Computed properties of Ti5ZnSi2 (I4/mmm)

This crystal was modelled from Ti5ZnGa2 (I4/mmm) by replacing Ga by Si.

How was it computed?
The geometry is from r2SCAN (VASP, 450 eV cutoff) under symmetry constraints. Single-point runs followed with RPA@r2SCAN (VASP). Values from PBEsol (Quantum ESPRESSO) and the machine-learned potential PET-OMAD-S follow a separate relaxation.

Computing times, on virtual CPUs of a shared Intel Xeon server
Method | k-points | One run
r2SCAN (VASP) | 10×10×10 | not given
r2SCAN (GPAW) | 10×10×10 | 12 min on 8 CPUs
PBEsol (Quantum ESPRESSO) | 10×10×10 | not given
RPA@r2SCAN (VASP) | n/a | not given
PET-OMAD-S | n/a | under 1 s on 1 CPU
PBEsol+DMFT (w2dynamics) | 10×10×10 | not given
One run is the wall time to compute the 8-atom cell from scratch, at fixed geometry with those k-points, plus any analysis of its bands, orbitals and charges, which differs between methods. The RPA's time for a cell covers about twenty starts of its program, on the primitive cell and several k-meshes, which count as one run. DMFT's k-points and times are for primitive cells, which can have fewer atoms, and one run covers its bands and all the iterations of its loop.

The RPA's numerical error is about 5 meV per atom in a crystal with a clear gap and 15 in one without, or at times three times that, so it doesn't resolve smaller differences. The density of states is a broadened average over interpolated bands, and can be 20% or more from the value at the Fermi level itself.

Where are the atoms?
The crystal is tetragonal (I4/mmm). Its primitive cell in POSCAR format:
Ti5ZnSi2
1.0
0 -3.8936 0
-3.8936 0 0
1.9468 -1.9468 -8.013
Ti Zn Si
5 1 2
Direct
0 0 0
0.633 0.867 0.734
0.367 0.133 0.266
0.133 0.367 0.734
0.867 0.633 0.266
0.5 0.5 0
0.2488 0.7512 0.5024
0.7512 0.2488 0.4976

What is known of its stability?
At 0 K, PET-OMAD-S finds no imaginary vibration in a supercell of 32 atoms.

What does the calculation predict?
Property | r2SCAN | PBEsol | RPA@r2SCAN | PET-OMAD-S
Formation energy (eV/atom) | −0.334 | −0.384 | −0.276 | −0.395
Volume per atom (Å³) | 15.19 | 14.78 | n/a | 14.82
Bulk modulus (GPa) | n/a | n/a | n/a | 117
Density of states at E_F (states/eV per atom) | 0.90 | 0.99 | n/a | n/a

It has no band gap in r2SCAN, and the states at the Fermi level are mainly Ti d. Dynamical mean-field theory (PBEsol+DMFT in w2dynamics; U = 3.7 eV and J = 0.57 eV on Ti d) describes the paramagnet at 600 K. Such results depend on U and J. The paramagnet is a Fermi liquid. It has a mass enhancement of 1.2 and no large unscreened d moment.